Relaxed structures: HfTaV4

In HfTaV4, one Ta atom in 4 was replaced by Ti or Mo. All runs used one cell of 24 atoms, in which the atoms and the lattice relaxed.

HfTaV4 (F-43m), relaxed in PBE (VASP):
{"group": "F-43m", "cell": {"a": 7.22}, "sites": [["Hf", "4c", 0.25, 0.25, 0.25], ["Ta", "4a", 0, 0, 0], ["V", "16e", 0.1248, 0.1248, 0.6248]]}

Ti substituting for Ta in HfTaV4 (F-43m), 1 in 4, relaxed in PBE (VASP):
{"group": "P-43m", "cell": {"a": 7.219}, "sites": [["Hf", "4e", 0.2498, 0.2498, 0.2498], ["Ta", "3c", 0, 0.5, 0.5], ["Ti", "1a", 0, 0, 0], ["V", "4e", 0.3753, 0.3753, 0.6247], ["V", "12i", 0.1253, 0.1253, 0.624]]}

Mo substituting for Ta in HfTaV4 (F-43m), 1 in 4, relaxed in PBE (VASP):
{"group": "P-43m", "cell": {"a": 7.204}, "sites": [["Hf", "4e", 0.2487, 0.2487, 0.2487], ["Mo", "1a", 0, 0, 0], ["Ta", "3c", 0, 0.5, 0.5], ["V", "4e", 0.375, 0.375, 0.625], ["V", "12i", 0.1246, 0.1246, 0.6247]]}
